Relaxed structures: NiS6F2

Sheets with different numbers of (010) layers were taken from layered NiS6F2, stacked as in the bulk. Indices refer to the conventional cell of the ordered crystal (C2/m). Each sheet stands free in vacuum, and its atoms and in-plane lattice relaxed.

A sheet of NiS6F2 (C2/m), 1 layer, spin-polarized, not the ground state, relaxed in rVV10:
9
Lattice="7.8768 -0.8098 0 -0.4445 3.5309 0 0 0 16.3392" pbc="T T F"
S 4.964 -0.141 6.426
S 2.468 2.862 6.426
F -0.222 1.765 6.934
Ni 0 0 8.17
S 2.292 0.377 8.17
S 5.14 2.344 8.17
F -0.222 1.765 9.405
S 4.964 -0.141 9.914
S 2.468 2.862 9.914

A sheet of NiS6F2 (C2/m), 2 layers, spin-polarized, not the ground state, relaxed in rVV10:
18
Lattice="8.2113 -0.0719 0 -0.1377 3.5354 0 0 0 21.7459" pbc="T T F"
S 5.064 0.373 6.38
S 3.009 3.09 6.38
F -0.069 1.768 6.931
Ni 0 0 8.132
S 2.285 0.484 8.094
S 5.789 2.98 8.094
F -0.069 1.768 9.421
S 5.047 0.398 9.765
S 3.027 3.065 9.765
S 0.941 0.434 11.981
S 7.132 3.029 11.981
F 4.037 1.732 12.325
Ni 4.106 -0.036 13.614
S 6.39 0.448 13.652
S 1.683 3.016 13.652
F 4.037 1.732 14.815
S 0.959 0.409 15.365
S 7.115 3.054 15.365
